Relaxed structures: TaNb2CO2

A uniaxial stress strained TaNb2CO2 along [010]. Positive strain is tensile. Indices refer to the conventional cell of the ordered crystal (Cm). The atoms and the rest of the lattice relaxed, so that the only stress is the imposed one.

TaNb2CO2 (Cm), relaxed in TPSS (VASP):
{"group": "Cm", "cell": {"a": 7.891, "b": 2.968, "c": 5.952, "beta": 99.89}, "sites": [["C", "2a", 0.1109, 0, 0.7751], ["Nb", "2a", 0.2173, 0.5, 0.0445], ["Nb", "2a", 0.3924, 0, 0.7244], ["O", "2a", 0.2786, 0.5, 0.4311], ["O", "2a", 0.444, 0, 0.1275], ["Ta", "2a", 0.0568, 0, 0.3974]]}

TaNb2CO2 (Cm), +0.5% uniaxial strain along [010], relaxed in PBE (VASP):
{"group": "Cm", "cell": {"a": 7.852, "b": 2.984, "c": 5.939, "beta": 100.03}, "sites": [["C", "2a", 0.1113, 0, 0.7781], ["Nb", "2a", 0.2169, 0.5, 0.0436], ["Nb", "2a", 0.3935, 0, 0.7258], ["O", "2a", 0.2784, 0.5, 0.43], ["O", "2a", 0.4436, 0, 0.124], ["Ta", "2a", 0.0563, 0, 0.3985]]}

TaNb2CO2 (Cm), +1% uniaxial strain along [010], relaxed in PBE (VASP):
{"group": "Cm", "cell": {"a": 7.842, "b": 2.998, "c": 5.931, "beta": 100.03}, "sites": [["C", "2a", 0.1112, 0, 0.7784], ["Nb", "2a", 0.2171, 0.5, 0.0433], ["Nb", "2a", 0.3937, 0, 0.7258], ["O", "2a", 0.2779, 0.5, 0.4296], ["O", "2a", 0.4439, 0, 0.1244], ["Ta", "2a", 0.0562, 0, 0.3985]]}

TaNb2CO2 (Cm), +1.5% uniaxial strain along [010], relaxed in PBE (VASP):
{"group": "Cm", "cell": {"a": 7.833, "b": 3.013, "c": 5.924, "beta": 100.02}, "sites": [["C", "2a", 0.1112, 0, 0.7787], ["Nb", "2a", 0.2172, 0.5, 0.0431], ["Nb", "2a", 0.3939, 0, 0.7258], ["O", "2a", 0.2774, 0.5, 0.4293], ["O", "2a", 0.4442, 0, 0.1248], ["Ta", "2a", 0.0561, 0, 0.3984]]}

TaNb2CO2 (Cm), +1.5% uniaxial strain along [010], relaxed in TPSS (VASP):
{"group": "Cm", "cell": {"a": 7.861, "b": 3.013, "c": 5.928, "beta": 99.9}, "sites": [["C", "2a", 0.1106, 0, 0.776], ["Nb", "2a", 0.2179, 0.5, 0.0437], ["Nb", "2a", 0.393, 0, 0.724], ["O", "2a", 0.2771, 0.5, 0.4306], ["O", "2a", 0.4449, 0, 0.1286], ["Ta", "2a", 0.0565, 0, 0.3971]]}

TaNb2CO2 (Cm), +1.5% uniaxial strain along [010], other dimensions held, relaxed in PBE (VASP):
{"group": "Cm", "cell": {"a": 7.862, "b": 3.013, "c": 5.946, "beta": 100.04}, "sites": [["C", "2a", 0.1113, 0, 0.7784], ["Nb", "2a", 0.217, 0.5, 0.0429], ["Nb", "2a", 0.3939, 0, 0.7259], ["O", "2a", 0.2774, 0.5, 0.429], ["O", "2a", 0.4443, 0, 0.125], ["Ta", "2a", 0.056, 0, 0.3988]]}
